Relaxed structures: Ti3Co5Al2

In Ti3Co5Al2, every Co atom was replaced by Ni, Cu or Ru. Each began in the structure of Ti3Co5Al2, and the atoms and the lattice relaxed within its symmetry.

Ti3Co5Al2 (P4/mmm), spin-polarized, relaxed in r2SCAN (VASP):
{"group": "P4/mmm", "cell": {"a": 2.935, "c": 14.59}, "sites": [["Al", "2g", 0, 0, 0.3026], ["Co", "1c", 0.5, 0.5, 0], ["Co", "2h", 0.5, 0.5, 0.2026], ["Co", "2h", 0.5, 0.5, 0.4015], ["Ti", "1b", 0, 0, 0.5], ["Ti", "2g", 0, 0, 0.1048]]}

Ti3Ni5Al2 (P4/mmm), relaxed in PBEsol (Quantum ESPRESSO):
{"group": "P4/mmm", "cell": {"a": 2.905, "c": 14.929}, "sites": [["Al", "2g", 0, 0, 0.3009], ["Ni", "1c", 0.5, 0.5, 0], ["Ni", "2h", 0.5, 0.5, 0.204], ["Ni", "2h", 0.5, 0.5, 0.397], ["Ti", "1b", 0, 0, 0.5], ["Ti", "2g", 0, 0, 0.1026]]}

Ti3Cu5Al2 (P4/mmm), relaxed in PBEsol (Quantum ESPRESSO):
{"group": "P4/mmm", "cell": {"a": 2.822, "c": 16.831}, "sites": [["Al", "2g", 0, 0, 0.3021], ["Cu", "1c", 0.5, 0.5, 0], ["Cu", "2h", 0.5, 0.5, 0.2099], ["Cu", "2h", 0.5, 0.5, 0.3945], ["Ti", "1b", 0, 0, 0.5], ["Ti", "2g", 0, 0, 0.1039]]}

Ti3Ru5Al2 (P4/mmm), relaxed in PBEsol (Quantum ESPRESSO):
{"group": "P4/mmm", "cell": {"a": 3.026, "c": 15.016}, "sites": [["Al", "2g", 0, 0, 0.3013], ["Ru", "1c", 0.5, 0.5, 0], ["Ru", "2h", 0.5, 0.5, 0.201], ["Ru", "2h", 0.5, 0.5, 0.3992], ["Ti", "1b", 0, 0, 0.5], ["Ti", "2g", 0, 0, 0.1032]]}

Ti3Ru5Al2 (P4/mmm), held on the lattice of Ti3Co5Al2, relaxed in r2SCAN (VASP):
{"group": "P4/mmm", "cell": {"a": 2.935, "c": 14.59}, "sites": [["Al", "2g", 0, 0, 0.3015], ["Ru", "1c", 0.5, 0.5, 0], ["Ru", "2h", 0.5, 0.5, 0.2022], ["Ru", "2h", 0.5, 0.5, 0.3986], ["Ti", "1b", 0, 0, 0.5], ["Ti", "2g", 0, 0, 0.1035]]}

Ti3Ru5Al2 (P4/mmm), held on the lattice of Ti3Co5Al2, relaxed in PBEsol (Quantum ESPRESSO):
{"group": "P4/mmm", "cell": {"a": 2.908, "c": 14.36}, "sites": [["Al", "2g", 0, 0, 0.3013], ["Ru", "1c", 0.5, 0.5, 0], ["Ru", "2h", 0.5, 0.5, 0.2018], ["Ru", "2h", 0.5, 0.5, 0.399], ["Ti", "1b", 0, 0, 0.5], ["Ti", "2g", 0, 0, 0.1032]]}
